Relaxed structures: HfNbIn

One point defect at a time was put into HfNbIn: In vacancy; Nb-on-In antisite; Hf-on-In antisite. The perfect cell has 27 atoms. Its lattice was held, and the atoms relaxed.

A neutral In vacancy in HfNbIn (I4mm), 27-atom cell, relaxed in r2SCAN:
{"group": "I4mm", "cell": {"a": 10.697, "c": 9.638}, "sites": [["Hf", "2a", 0, 0, 0.0355], ["Hf", "8c", 0.1574, 0.1574, 0.4964], ["Hf", "8d", 0, 0.3348, 0.0019], ["In", "8c", 0.1802, 0.1802, 0.1794], ["In", "8d", 0, 0.3294, 0.6766], ["Nb", "2a", 0, 0, 0.3114], ["Nb", "8c", 0.1493, 0.1493, 0.8446], ["Nb", "8d", 0, 0.3339, 0.3386]]}

A neutral In vacancy in HfNbIn (I4mm), 27-atom cell, relaxed in PBEsol:
{"group": "I4mm", "cell": {"a": 10.636, "c": 9.504}, "sites": [["Hf", "2a", 0, 0, 0.033], ["Hf", "8c", 0.1565, 0.1565, 0.4976], ["Hf", "8d", 0, 0.3346, 0.0016], ["In", "8c", 0.1797, 0.1797, 0.1788], ["In", "8d", 0, 0.3305, 0.6768], ["Nb", "2a", 0, 0, 0.3112], ["Nb", "8c", 0.1507, 0.1507, 0.844], ["Nb", "8d", 0, 0.3335, 0.3393]]}

A neutral In vacancy in HfNbIn (I4mm), 27-atom cell, relaxed in r2SCAN+D3(BJ):
{"group": "I4mm", "cell": {"a": 10.648, "c": 9.578}, "sites": [["Hf", "2a", 0, 0, 0.0358], ["Hf", "8c", 0.157, 0.157, 0.4972], ["Hf", "8d", 0, 0.3348, 0.0021], ["In", "8c", 0.1802, 0.1802, 0.1792], ["In", "8d", 0, 0.3298, 0.6764], ["Nb", "2a", 0, 0, 0.311], ["Nb", "8c", 0.1492, 0.1492, 0.844], ["Nb", "8d", 0, 0.3338, 0.3386]]}

A neutral Nb-on-In antisite in HfNbIn (I4mm), 27-atom cell, relaxed in r2SCAN:
{"group": "I4mm", "cell": {"a": 10.697, "c": 9.638}, "sites": [["Hf", "2a", 0, 0, 0.0169], ["Hf", "8c", 0.1655, 0.1655, 0.4964], ["Hf", "8d", 0, 0.3366, 0.003], ["In", "8c", 0.1724, 0.1724, 0.1795], ["In", "8d", 0, 0.326, 0.6761], ["Nb", "2a", 0, 0, 0.3375], ["Nb", "2a", 0, 0, 0.6845], ["Nb", "8c", 0.158, 0.158, 0.8431], ["Nb", "8d", 0, 0.3361, 0.3358]]}

A neutral Nb-on-In antisite in HfNbIn (I4mm), 27-atom cell, relaxed in PBEsol:
{"group": "I4mm", "cell": {"a": 10.636, "c": 9.504}, "sites": [["Hf", "2a", 0, 0, 0.0186], ["Hf", "8c", 0.1646, 0.1646, 0.4964], ["Hf", "8d", 0, 0.3362, 0.0031], ["In", "8c", 0.173, 0.173, 0.1791], ["In", "8d", 0, 0.3265, 0.6759], ["Nb", "2a", 0, 0, 0.3344], ["Nb", "2a", 0, 0, 0.6856], ["Nb", "8c", 0.1579, 0.1579, 0.8435], ["Nb", "8d", 0, 0.3362, 0.3361]]}

A neutral Nb-on-In antisite in HfNbIn (I4mm), 27-atom cell, relaxed in r2SCAN+D3(BJ):
{"group": "I4mm", "cell": {"a": 10.648, "c": 9.578}, "sites": [["Hf", "2a", 0, 0, 0.0175], ["Hf", "8c", 0.1654, 0.1654, 0.4966], ["Hf", "8d", 0, 0.3366, 0.0035], ["In", "8c", 0.1726, 0.1726, 0.1793], ["In", "8d", 0, 0.3259, 0.6759], ["Nb", "2a", 0, 0, 0.3368], ["Nb", "2a", 0, 0, 0.6839], ["Nb", "8c", 0.1582, 0.1582, 0.8432], ["Nb", "8d", 0, 0.3362, 0.3357]]}

A neutral Hf-on-In antisite in HfNbIn (I4mm), 27-atom cell, relaxed in r2SCAN (doubtful: the result may have an error that comes from the set-up or the analysis):
{"group": "I4mm", "cell": {"a": 10.697, "c": 9.638}, "sites": [["Hf", "2a", 0, 0, 0.0076], ["Hf", "2a", 0, 0, 0.6848], ["Hf", "8c", 0.1676, 0.1676, 0.4942], ["Hf", "8d", 0, 0.338, 0.0046], ["In", "8c", 0.1696, 0.1696, 0.1778], ["In", "8d", 0, 0.3218, 0.6775], ["Nb", "2a", 0, 0, 0.3418], ["Nb", "8c", 0.1647, 0.1647, 0.8462], ["Nb", "8d", 0, 0.3381, 0.3347]]}

A neutral Hf-on-In antisite in HfNbIn (I4mm), 27-atom cell, relaxed in PBEsol (doubtful: the result may have an error that comes from the set-up or the analysis):
{"group": "I4mm", "cell": {"a": 10.636, "c": 9.504}, "sites": [["Hf", "2a", 0, 0, 0.0102], ["Hf", "2a", 0, 0, 0.6854], ["Hf", "8c", 0.1671, 0.1671, 0.4942], ["Hf", "8d", 0, 0.3379, 0.0043], ["In", "8c", 0.1705, 0.1705, 0.1776], ["In", "8d", 0, 0.3227, 0.6773], ["Nb", "2a", 0, 0, 0.3394], ["Nb", "8c", 0.1639, 0.1639, 0.8465], ["Nb", "8d", 0, 0.3376, 0.3349]]}

A neutral Hf-on-In antisite in HfNbIn (I4mm), 27-atom cell, relaxed in r2SCAN+D3(BJ) (doubtful: the result may have an error that comes from the set-up or the analysis):
{"group": "I4mm", "cell": {"a": 10.648, "c": 9.578}, "sites": [["Hf", "2a", 0, 0, 0.0086], ["Hf", "2a", 0, 0, 0.6844], ["Hf", "8c", 0.1675, 0.1675, 0.4945], ["Hf", "8d", 0, 0.338, 0.005], ["In", "8c", 0.1699, 0.1699, 0.1777], ["In", "8d", 0, 0.3218, 0.6773], ["Nb", "2a", 0, 0, 0.341], ["Nb", "8c", 0.1646, 0.1646, 0.8461], ["Nb", "8d", 0, 0.3382, 0.3346]]}
